Crystal record: MgSbSe2Br (C2/m)

The starting structure is a calculated one, made by putting other elements into a structure from the Materials Project or the Crystallography Open Database and relaxing it with the learned potential PET-OMat.

We optimised the atoms and lattice with plane-wave r2SCAN in VASP, keeping the symmetry. We then ran the hybrid HSE06 (VASP) on the result.

Computing times, on virtual CPUs of a shared Intel Xeon server
Method | k-points | One run
r2SCAN (VASP) | 6×6×3 | 4.3 min on 2 CPUs
r2SCAN+D4 (VASP) | 6×6×3 | 8.5 min on 1 CPU
mTASK (VASP) | 6×6×3 | 5.9 min on 1 CPU
M06-SX (VASP) | 4×4×2 | 9.8 min on 8 CPUs
HSE06 (VASP) | 4×4×2 | 9.3 min on 8 CPUs
One run is the wall time to compute the 10-atom cell from scratch, at fixed geometry with those k-points, plus any analysis of its bands, orbitals and charges, which differs between methods.

Spin-orbit coupling is left out of the properties listed below, though the crystal holds Sb. The formation energy's elemental references include the Br2 molecule. For the thermal conductivity, force constants were fitted to randomly displaced supercells, with k-meshes of their own, for the phonons' Boltzmann equation with three-phonon, four-phonon and isotope scattering. The crystal is perfect, ordered and at its 0 K volume, and conduction and scattering by electrons are left out. With r2SCAN or PBEsol, half of about 90 measured crystals came within a fifth and nine in ten within a factor of 2, not counting the softest and most anharmonic, for which no value is given. Heat that tunnels between modes is added, by Wigner's formula. Where no program gave Born charges under r2SCAN, PBEsol's were used, which in eleven tests changed a value by up to 4%. A learned potential lacks long-range dipole forces, and is typically 10 to 25% from DFT.

The crystal is monoclinic (C2/m). Its primitive cell in POSCAR format:
MgSbSe2Br
1.0
6.6143 -1.9758 0.0444
6.6143 1.9758 0.0444
-0.0293 0 10.1504
Mg Se Br Sb
2 4 2 2
Direct
0 0 0
0 0 0.5
0.0741 0.0741 0.7551
0.9259 0.9259 0.2449
0.3621 0.3621 0.9477
0.6379 0.6379 0.0523
0.3747 0.3747 0.5693
0.6253 0.6253 0.4307
0.2919 0.2919 0.1883
0.7081 0.7081 0.8117

At 0 K, r2SCAN finds no imaginary vibration at the zone centre.

Method | Band gap (eV) | Formation energy (eV/atom) | Volume per atom (Å³) | Mean lattice thermal conductivity at 300 K (W/(m K))
r2SCAN | 1.85 | −0.989 | 26.53 | 1.50
HSE06 | 2.22 | n/a | n/a | n/a

In r2SCAN the gap is indirect; the valence edge is mainly Se p.